Orthorhombic Ga4PNSb2 from first principles

Ga4PNSb2 was built from Ga4PAsSb2 (Pmm2; itself made from GaAs by substitution) by replacing As by N.

We optimised the atoms and lattice with plane-wave r2SCAN in our DFT code, keeping the symmetry. For comparison we relaxed it with the hybrid HSE06 (our DFT code), PBEsol (our DFT code) and the machine-learned potential SevenNet-0.

Computing times, on virtual CPUs of a shared AMD EPYC server
Method | k-points | One run
r2SCAN (our DFT code) | 8×4×6 | 97 s on 1 CPU
PBEsol (our DFT code) | 8×4×6 | 63 s on 1 CPU
revTPSS (VASP) | 8×4×6 | not given
mTASK (VASP) | 8×4×6 | not given
HSE06 (our DFT code) | 8×4×6 | 1.8 min on 4 CPUs
HISS+SOC (our DFT code) | 8×4×6 | 3.5 min on 16 CPUs
SevenNet-0 | n/a | under 1 s on 1 CPU
One run is the wall time to compute the 8-atom cell from scratch, at fixed geometry with those k-points, plus any analysis of its bands, orbitals and charges, which differs between methods.

The formation energy's elemental references include orthorhombic P. HSE06 tends to make a metal's bands too wide and its moments too large, so a GGA is often nearer to measurement. The density of states is a broadened average over interpolated bands, and can be 20% or more from the value at the Fermi level itself.

Property | r2SCAN | HSE06 | PBEsol | SevenNet-0
Formation energy (eV/atom) | −0.088 | −0.064 | −0.024 | −0.071
Volume per atom (Å³) | 21.56 | 21.58 | 21.30 | 22.51
Bulk modulus (GPa) | n/a | n/a | 70 | 44
Density of states at E_F (states/eV per atom) | 0.12 | 0.05 | 0.19 | n/a
Highest phonon at Γ (cm⁻¹) | 504 | 523 | 491 | 330

It has no band gap in r2SCAN, and the states at the Fermi level are mainly Sb p and Ga p. It has none in HSE06 either.

At 0 K, r2SCAN finds no imaginary vibration at the zone centre, though HSE06 finds a vibration that is very soft or unstable.

data_Ga4PNSb2
_symmetry_space_group_name_H-M 'Pmm2'
_symmetry_Int_Tables_number 25
_cell_length_a 3.93
_cell_length_b 7.939
_cell_length_c 5.528
_cell_angle_alpha 90
_cell_angle_beta 90
_cell_angle_gamma 90
loop_
_atom_site_label
_atom_site_fract_x
_atom_site_fract_y
_atom_site_fract_z
P1 0 0.5 0.2472
Ga1 0 0.2124 0.0509
Ga2 0.5 0.5 0.4882
Ga3 0.5 0 0.4205
N1 0 0 0.2457
Sb1 0.5 0.2349 0.7483